Computed properties of Cs5AuS2Se (P4/mmm)

Cs5AuS2Se was modelled from Cs5AuO2Te (P4/mmm) by replacing Te by Se, then replacing O by S.

The geometry is from r2SCAN (our DFT code, 500 eV cutoff) under symmetry constraints. Single-point runs followed with the hybrid HSE06 (VASP). Values from PBEsol (our DFT code) follow a separate relaxation.

Computing times, on virtual CPUs of a shared AMD EPYC server
Method | k-points | One run
r2SCAN (our DFT code) | 5×5×3 | 67 s on 1 CPU
PBEsol (our DFT code) | 5×5×3 | 35 s on 1 CPU
r2SCAN+D4 (our DFT code) | 5×5×3 | 35 s on 1 CPU
DD-r2SCANH (our DFT code) | 3×3×2 | 92 s on 2 CPUs
HSE06 (VASP) | 3×3×2 | not given
One run is the wall time to compute the 9-atom cell from scratch, at fixed geometry with those k-points, plus any analysis of its bands, orbitals and charges, which differs between methods. One run of DD-r2SCANH (our DFT code) leaves out the run for its permittivity. Semilocal runs correct the energies, forces and stresses of HSE06 (VASP) for a coarse k-mesh, and a single run's time leaves them out.

A machine-learned potential finds that this structure, once disturbed, distorts and gains at least 77 meV per atom. The formation energy's elemental references include the S8 molecule. The HSE06 k-mesh is coarse, which can put its gap about 0.05 eV off.

The crystal is tetragonal (P4/mmm). Its primitive cell in extended XYZ format, in Å:
9
Lattice="6.5422 0 0 0 6.5422 0 0 0 11.0409" pbc="T T T"
S 0 0 3.229
S 0 0 7.812
Se 3.271 3.271 0
Cs 0 0 0
Cs 0 3.271 2.494
Cs 0 3.271 8.547
Cs 3.271 0 2.494
Cs 3.271 0 8.547
Au 0 0 5.52

Property | Method and value
Band gap (eV) | r2SCAN gives 1.88, HSE06 gives 2.33, PBEsol gives 1.48
Formation energy (eV/atom) | r2SCAN gives −1.052, PBEsol gives −0.888
Volume per atom (Å³) | r2SCAN gives 52.51, PBEsol gives 50.15
Harmonic-mean electron mass (m_e) | r2SCAN gives 0.457, HSE06 gives 0.440, PBEsol gives 0.431
Harmonic-mean hole mass (m_e) | r2SCAN gives 1.39, HSE06 gives 1.29, PBEsol gives 1.24

In r2SCAN the gap is nearly direct; the valence edge is mainly S p; the conduction edge is mainly Cs s. The hybrid DD-r2SCANH in our DFT code disagrees on the band gap, giving 3.63 eV.

At 0 K, r2SCAN finds it unstable, with imaginary vibration at the zone centre (down to 26i cm⁻¹).